Relaxed structures: NiGe2

Biaxial strain was applied to NiGe2 in the (001) plane. Positive strain is tensile. The atoms and the rest of the lattice relaxed, so that the only stress is the imposed one.

NiGe2 (Cmce), relaxed in vdW-DF-cx (SIESTA):
{"group": "Cmce", "cell": {"a": 10.88, "b": 5.77, "c": 5.757}, "sites": [["Ge", "8e", 0.25, 0.2489, 0.75], ["Ge", "8f", 0, 0.1544, 0.657], ["Ni", "8d", 0.1143, 0, 0]]}

NiGe2 (Cmce), -2% biaxial strain in the (001) plane, relaxed in r2SCAN (VASP):
{"group": "Cmce", "cell": {"a": 10.617, "b": 5.621, "c": 5.807}, "sites": [["Ge", "8e", 0.25, 0.2457, 0.25], ["Ge", "8f", 0, 0.1533, 0.3421], ["Ni", "8d", 0.1163, 0, 0]]}

NiGe2 (Cmce), -2% biaxial strain in the (001) plane, relaxed in PBEsol (GPAW):
{"group": "Cmce", "cell": {"a": 10.587, "b": 5.605, "c": 5.794}, "sites": [["Ge", "8e", 0.25, 0.2495, 0.75], ["Ge", "8f", 0, 0.1531, 0.342], ["Ni", "8d", 0.1162, 0, 0]]}

NiGe2 (Cmce), -2% biaxial strain in the (001) plane, relaxed in vdW-DF-cx (SIESTA):
{"group": "Cmce", "cell": {"a": 10.66, "b": 5.654, "c": 5.845}, "sites": [["Ge", "8e", 0.25, 0.2498, 0.75], ["Ge", "8f", 0, 0.153, 0.3421], ["Ni", "8d", 0.1156, 0, 0]]}

NiGe2 (Cmce), -1% biaxial strain in the (001) plane, relaxed in r2SCAN (VASP):
{"group": "Cmce", "cell": {"a": 10.725, "b": 5.678, "c": 5.764}, "sites": [["Ge", "8e", 0.25, 0.2451, 0.25], ["Ge", "8f", 0, 0.1542, 0.3426], ["Ni", "8d", 0.1158, 0, 0]]}

NiGe2 (Cmce), -1% biaxial strain in the (001) plane, relaxed in PBEsol (GPAW):
{"group": "Cmce", "cell": {"a": 10.695, "b": 5.662, "c": 5.75}, "sites": [["Ge", "8e", 0.25, 0.25, 0.75], ["Ge", "8f", 0, 0.1543, 0.3426], ["Ni", "8d", 0.1156, 0, 0]]}

NiGe2 (Cmce), -1% biaxial strain in the (001) plane, relaxed in vdW-DF-cx (SIESTA):
{"group": "Cmce", "cell": {"a": 10.769, "b": 5.712, "c": 5.791}, "sites": [["Ge", "8e", 0.25, 0.2499, 0.25], ["Ge", "8f", 0, 0.1548, 0.3435], ["Ni", "8d", 0.1151, 0, 0]]}

NiGe2 (Cmce), +1% biaxial strain in the (001) plane, relaxed in r2SCAN (VASP):
{"group": "Cmce", "cell": {"a": 10.942, "b": 5.793, "c": 5.687}, "sites": [["Ge", "8e", 0.25, 0.244, 0.75], ["Ge", "8f", 0, 0.1558, 0.6566], ["Ni", "8d", 0.1149, 0, 0]]}

NiGe2 (Cmce), +1% biaxial strain in the (001) plane, relaxed in PBEsol (GPAW):
{"group": "Cmce", "cell": {"a": 10.911, "b": 5.777, "c": 5.672}, "sites": [["Ge", "8e", 0.25, 0.249, 0.75], ["Ge", "8f", 0, 0.1565, 0.6564], ["Ni", "8d", 0.1148, 0, 0]]}

NiGe2 (Cmce), +1% biaxial strain in the (001) plane, relaxed in vdW-DF-cx (SIESTA):
{"group": "Cmce", "cell": {"a": 10.986, "b": 5.827, "c": 5.728}, "sites": [["Ge", "8e", 0.25, 0.2491, 0.75], ["Ge", "8f", 0, 0.155, 0.6567], ["Ni", "8d", 0.114, 0, 0]]}

NiGe2 (Cmce), +2% biaxial strain in the (001) plane, relaxed in r2SCAN (VASP):
{"group": "Cmce", "cell": {"a": 11.05, "b": 5.85, "c": 5.654}, "sites": [["Ge", "8e", 0.25, 0.2431, 0.75], ["Ge", "8f", 0, 0.1564, 0.6563], ["Ni", "8d", 0.1146, 0, 0]]}

NiGe2 (Cmce), +2% biaxial strain in the (001) plane, relaxed in PBEsol (GPAW):
{"group": "Cmce", "cell": {"a": 11.019, "b": 5.834, "c": 5.637}, "sites": [["Ge", "8e", 0.25, 0.2484, 0.75], ["Ge", "8f", 0, 0.1573, 0.656], ["Ni", "8d", 0.1145, 0, 0]]}

NiGe2 (Cmce), +2% biaxial strain in the (001) plane, relaxed in vdW-DF-cx (SIESTA):
{"group": "Cmce", "cell": {"a": 11.095, "b": 5.885, "c": 5.687}, "sites": [["Ge", "8e", 0.25, 0.249, 0.75], ["Ge", "8f", 0, 0.1561, 0.656], ["Ni", "8d", 0.1138, 0, 0]]}

NiGe2 (Cmce), +2% biaxial strain in the (001) plane, other dimensions held, relaxed in r2SCAN (VASP):
{"group": "Cmce", "cell": {"a": 11.05, "b": 5.85, "c": 5.723}, "sites": [["Ge", "8e", 0.25, 0.2428, 0.75], ["Ge", "8f", 0, 0.156, 0.6568], ["Ni", "8d", 0.1146, 0, 0]]}

NiGe2 (Cmce), +2% biaxial strain in the (001) plane, other dimensions held, relaxed in PBEsol (GPAW):
{"group": "Cmce", "cell": {"a": 11.019, "b": 5.834, "c": 5.708}, "sites": [["Ge", "8e", 0.25, 0.2484, 0.75], ["Ge", "8f", 0, 0.1567, 0.6567], ["Ni", "8d", 0.1145, 0, 0]]}

NiGe2 (Cmce), +2% biaxial strain in the (001) plane, other dimensions held, relaxed in vdW-DF-cx (SIESTA):
{"group": "Cmce", "cell": {"a": 11.095, "b": 5.885, "c": 5.758}, "sites": [["Ge", "8e", 0.25, 0.2484, 0.75], ["Ge", "8f", 0, 0.1566, 0.6554], ["Ni", "8d", 0.1139, 0, 0]]}
